Orthorhombic LaHfCoAu from first principles

This crystal was built from LaZrCoAu (Amm2; itself made from ZrNi by substitution) by replacing Zr by Hf.

Method
PBEsol: plane-wave DFT (Quantum ESPRESSO), gave the structure
PET-OMat-S: machine-learned potential, relaxed for itself

Computing times, on virtual CPUs of a shared server
Method | k-points | One run
PBEsol (Quantum ESPRESSO) | 9×11×11 | 2.8 min on 8 CPUs
r2SCAN (VASP) | 9×11×11 | not given
PET-OMat-S | n/a | under 1 s on 1 CPU
One run is the wall time to compute the 4-atom cell from scratch, at fixed geometry with those k-points, plus any analysis of its bands, orbitals and charges, which differs between methods.

A machine-learned potential finds that this structure, once disturbed, distorts and gains at least 24 meV per atom. The density of states is a broadened average over interpolated bands, and can be 20% or more from the value at the Fermi level itself. The properties listed below are for a state with no moment on Co. The Fermi velocity is from interpolated bands, which at times puts it 10 to 20% too low.

Structure
The crystal is orthorhombic (Amm2). Its primitive cell in POSCAR format:
LaHfCoAu
1.0
4.4705 0 0
0 1.8217 4.9795
0 -1.8217 4.9795
Co Hf La Au
1 1 1 1
Direct
0 0.0991 0.0991
0.5 0.636 0.636
0 0.3374 0.3374
0.5 0.9275 0.9275

Stability
At 0 K, PET-OMat-S finds it unstable against strain.

Properties
Formation energy (eV/atom): PBEsol gives −0.267, PET-OMat-S gives −0.305
Volume per atom (Å³): PBEsol gives 20.28, PET-OMat-S gives 21.19
Density of states at E_F (states/eV per atom): PBEsol gives 0.80
Mean Fermi velocity (10⁵ m/s): PBEsol gives 3.4

It has no band gap in PBEsol.